Relaxed structures: Sb4SSe2Te3

In a sheet of Sb4SSe2Te3, every Sb atom was replaced by Ga, In or Bi. Each began in the structure of Sb4SSe2Te3, and the atoms and the in-plane lattice relaxed within its symmetry.

A sheet of Sb4SSe2Te3, relaxed in PBE (our DFT code):
10
Lattice="0 -7.227 0 4.1667 0 0 0 0 20.0044" pbc="T T F"
Te 2.083 -1.204 6.473
Te 0 -4.828 6.56
Sb 0 -2.397 8.236
Sb 2.083 -6.055 8.337
S 0 -7.185 10.055
Se 2.083 -3.637 10.054
Sb 0 -4.887 11.818
Sb 2.083 -1.128 11.838
Se 2.083 -6.047 13.358
Te 0 -2.38 13.557

A sheet of Sb4SSe2Te3, relaxed in revPBE+D3(BJ) (GPAW):
10
Lattice="0 -7.0492 0 4.07 0 0 0 0 20.0044" pbc="T T F"
Te 2.035 -1.173 6.491
Te 0 -4.714 6.581
Sb 0 -2.326 8.291
Sb 2.035 -5.916 8.355
S 0 -7.04 10.046
Se 2.035 -3.532 10.058
Sb 0 -4.75 11.811
Sb 2.035 -1.104 11.77
Se 2.035 -5.89 13.356
Te 0 -2.325 13.528

A sheet of Sb4SSe2Te3, relaxed in r2SCAN+rVV10+SOC (our DFT code):
10
Lattice="0 -7.1541 0 4.1227 0 0 0 0 20.0044" pbc="T T F"
Te 2.061 -1.192 6.483
Te 0 -4.778 6.579
Sb 0 -2.375 8.231
Sb 2.061 -5.99 8.356
Se 2.061 -3.608 10.048
S 0 -7.094 10.067
Sb 0 -4.847 11.793
Sb 2.061 -1.123 11.845
Se 2.061 -5.99 13.333
Te 0 -2.351 13.55

A sheet of Sb4SSe2Te3, relaxed in WC (SIESTA):
10
Lattice="0 -7.1616 0 4.1322 0 0 0 0 20.0044" pbc="T T F"
Te 2.066 -1.192 6.475
Te 0 -4.784 6.561
Sb 2.066 -6.01 8.333
Sb 0 -2.358 8.275
S 0 -7.154 10.042
Se 2.066 -3.589 10.063
Sb 0 -4.831 11.834
Sb 2.066 -1.122 11.785
Se 2.066 -5.988 13.378
Te 0 -2.362 13.541

A sheet of Ga4SSe2Te3, relaxed in PBE (our DFT code):
10
Lattice="0 -7.0206 0 3.9765 0 0 0 0 19.7486" pbc="T T F"
Te 0 -4.018 6.649
Te 1.988 -0.315 6.709
Ga 0 -1.679 7.893
Ga 1.988 -5.059 8.264
Se 1.988 -2.568 9.593
S 0 -5.972 9.676
Ga 0 -5.944 11.901
Ga 1.988 -2.373 11.956
Se 1.988 -0.072 12.963
Te 0 -3.595 13.262

A sheet of In4SSe2Te3, relaxed in PBE (our DFT code):
10
Lattice="0 -7.3653 0 4.2644 0 0 0 0 20.1783" pbc="T T F"
Te 0 -3.94 6.706
Te 2.132 -0.246 6.68
In 2.132 -5.183 8.212
In 0 -1.457 8.194
S 0 -6.39 9.762
Se 2.132 -2.709 9.804
In 0 -6.41 12.191
In 2.132 -2.649 12.351
Se 2.132 -0.192 13.405
Te 0 -3.967 13.719

A sheet of Bi4SSe2Te3, relaxed in PBE (our DFT code):
10
Lattice="0 -7.4076 0 4.2747 0 0 0 0 20.7273" pbc="T T F"
Te 2.137 -1.228 6.739
Te 0 -4.947 6.813
Bi 0 -2.444 8.543
Bi 2.137 -6.206 8.603
S 0 -7.397 10.393
Se 2.137 -3.712 10.412
Bi 2.137 -1.17 12.229
Bi 0 -4.997 12.255
Se 2.137 -6.188 13.797
Te 0 -2.452 13.996

A sheet of Bi4SSe2Te3, relaxed in revPBE+D3(BJ) (GPAW):
10
Lattice="0 -7.2468 0 4.1841 0 0 0 0 20.7273" pbc="T T F"
Te 2.092 -1.203 6.74
Te 0 -4.842 6.821
Bi 2.092 -6.077 8.625
Bi 0 -2.387 8.571
S 0 -7.243 10.393
Se 2.092 -3.628 10.41
Bi 0 -4.884 12.239
Bi 2.092 -1.145 12.19
Se 2.092 -6.053 13.806
Te 0 -2.396 13.985

A sheet of Bi4SSe2Te3, relaxed in r2SCAN+rVV10+SOC (our DFT code):
10
Lattice="0 -7.3253 0 4.2276 0 0 0 0 20.7273" pbc="T T F"
Te 2.114 -1.215 6.738
Te 0 -4.894 6.817
Bi 0 -2.418 8.543
Bi 2.114 -6.137 8.612
S 0 -7.311 10.4
Se 2.114 -3.673 10.409
Bi 0 -4.94 12.244
Bi 2.114 -1.158 12.228
Se 2.114 -6.119 13.791
Te 0 -2.423 13.997

A sheet of Bi4SSe2Te3, relaxed in WC (SIESTA):
10
Lattice="0 -7.3269 0 4.2276 0 0 0 0 20.7273" pbc="T T F"
Te 2.114 -1.213 6.742
Te 0 -4.895 6.82
Bi 2.114 -6.144 8.619
Bi 0 -2.411 8.566
S 0 -7.325 10.39
Se 2.114 -3.667 10.412
Bi 0 -4.94 12.245
Bi 2.114 -1.158 12.194
Se 2.114 -6.121 13.808
Te 0 -2.424 13.982

A sheet of In4SSe2Te3, held on the lattice of Sb4SSe2Te3, relaxed in PBE (our DFT code):
10
Lattice="0 -7.2209 0 4.1689 0 0 0 0 20.0044" pbc="T T F"
Te 2.084 -0.247 6.55
Te 0 -3.873 6.579
In 2.084 -5.092 8.131
In 0 -1.439 8.101
S 0 -6.264 9.694
Se 2.084 -2.659 9.741
In 0 -6.265 12.122
In 2.084 -2.594 12.284
Se 2.084 -0.177 13.378
Te 0 -3.884 13.707
